Relaxed structures: MnFePdNi5

Biaxial strain was applied to MnFePdNi5 in the (001) plane. Positive strain is tensile. Indices refer to the conventional cell of the ordered crystal (Amm2). On the tetragonal axes of the simpler crystal in which Ni and Pd aren't told apart, (001) is of the type {110}. The atoms and the rest of the lattice relaxed, so that the only stress is the imposed one.

MnFePdNi5 (Amm2), -3% biaxial strain in the (001) plane, spin-polarized, relaxed in PBE (VASP):
{"group": "Amm2", "cell": {"a": 3.504, "b": 7.024, "c": 7.517}, "sites": [["Fe", "2a", 0, 0, 0.4901], ["Mn", "2a", 0, 0, 0.0074], ["Ni", "2b", 0.5, 0, 0.253], ["Ni", "4d", 0, 0.2403, 0.2507], ["Ni", "4e", 0.5, 0.2466, 0.4998], ["Pd", "2b", 0.5, 0, 0.7485]]}

MnFePdNi5 (Amm2), -1.5% biaxial strain in the (001) plane, spin-polarized, relaxed in PBE (VASP):
{"group": "Amm2", "cell": {"a": 3.558, "b": 7.133, "c": 7.399}, "sites": [["Fe", "2a", 0, 0, 0.4897], ["Mn", "2a", 0, 0, 0.0078], ["Ni", "2b", 0.5, 0, 0.2532], ["Ni", "4d", 0, 0.2415, 0.2507], ["Ni", "4e", 0.5, 0.2469, 0.4997], ["Pd", "2b", 0.5, 0, 0.7484]]}

MnFePdNi5 (Amm2), +1.5% biaxial strain in the (001) plane, spin-polarized, relaxed in PBE (VASP):
{"group": "Amm2", "cell": {"a": 3.666, "b": 7.35, "c": 7.154}, "sites": [["Fe", "2a", 0, 0, 0.4885], ["Mn", "2a", 0, 0, 0.009], ["Ni", "2b", 0.5, 0, 0.2536], ["Ni", "4d", 0, 0.2438, 0.2507], ["Ni", "4e", 0.5, 0.2476, 0.4997], ["Pd", "2b", 0.5, 0, 0.7481]]}

MnFePdNi5 (Amm2), +3% biaxial strain in the (001) plane, spin-polarized, relaxed in PBE (VASP):
{"group": "Amm2", "cell": {"a": 3.72, "b": 7.459, "c": 7.027}, "sites": [["Fe", "2a", 0, 0, 0.4879], ["Mn", "2a", 0, 0, 0.0096], ["Ni", "2b", 0.5, 0, 0.2539], ["Ni", "4d", 0, 0.2451, 0.2507], ["Ni", "4e", 0.5, 0.248, 0.4996], ["Pd", "2b", 0.5, 0, 0.7479]]}

MnFePdNi5 (Amm2), +3% biaxial strain in the (001) plane, other dimensions held, spin-polarized, relaxed in PBE (VASP):
{"group": "Amm2", "cell": {"a": 3.72, "b": 7.459, "c": 7.278}, "sites": [["Fe", "2a", 0, 0, 0.4881], ["Mn", "2a", 0, 0, 0.0087], ["Ni", "2b", 0.5, 0, 0.2541], ["Ni", "4d", 0, 0.2433, 0.2509], ["Ni", "4e", 0.5, 0.247, 0.4996], ["Pd", "2b", 0.5, 0, 0.7479]]}
